Crystal record: KAu2 (Imma)

KAu2 was built from CsHg2 (Imma) by replacing Hg by In, then replacing Cs by K, then replacing In by Au.

Method
r2SCAN: meta-GGA DFT, gave the structure
HSE06: hybrid DFT, relaxed for itself
PBEsol: plane-wave DFT, relaxed for itself
PET-OMAD-S: machine-learned potential, relaxed for itself

Computing times, on virtual CPUs of a shared Intel Xeon server
Method | k-points | One run
r2SCAN | 9×9×9 | 3.1 min on 1 CPU
PBEsol | 9×9×9 | 1.9 min on 1 CPU
r2SCAN+SOC | 9×9×9 | 3.7 min on 2 CPUs
HISS | 7×7×7 | 68 s on 8 CPUs
HSE06 | 7×7×7 | 64 s on 8 CPUs
PET-OMAD-S | n/a | under 1 s on 1 CPU
One run is the wall time to compute the 6-atom cell from scratch, at fixed geometry with those k-points, plus any analysis of its bands, orbitals and charges, which differs between methods.

HSE06 tends to make a metal's bands too wide and its moments too large, so a GGA is often nearer to measurement. The density of states is a broadened average over interpolated bands, and can be 20% or more from the value at the Fermi level itself.

Structure
Orthorhombic, Imma (No. 74), with a = 4.754 Å, b = 8.054 Å, c = 7.916 Å
K 4e (0, 3/4, 0.065)
Au 8h (0, 0.065, 0.339)

Properties
Property | r2SCAN | HSE06 | PBEsol | PET-OMAD-S
Formation energy (eV/atom) | −0.253 | −0.156 | −0.119 | −0.099
Volume per atom (Å³) | 25.26 | 26.12 | 24.49 | 24.41
Bulk modulus (GPa) | n/a | 40 | 51 | 51
Density of states at E_F (states/eV per atom) | 0.20 | 0.20 | 0.23 | n/a
Shear modulus (GPa) | n/a | 14 | 16 | 15
Debye temperature from elasticity (K) | n/a | 139 | 147 | 143
Highest phonon at Γ (cm⁻¹) | 143 | 138 | 145 | 144

It has no band gap in r2SCAN. It has none in HISS or HSE06 either.

Experiment
A sample of this composition has been made, with a cell that fits P63/mmc (quoted by Klement et al., 1988).

Stability
At 0 K, r2SCAN finds no imaginary vibration at the zone centre.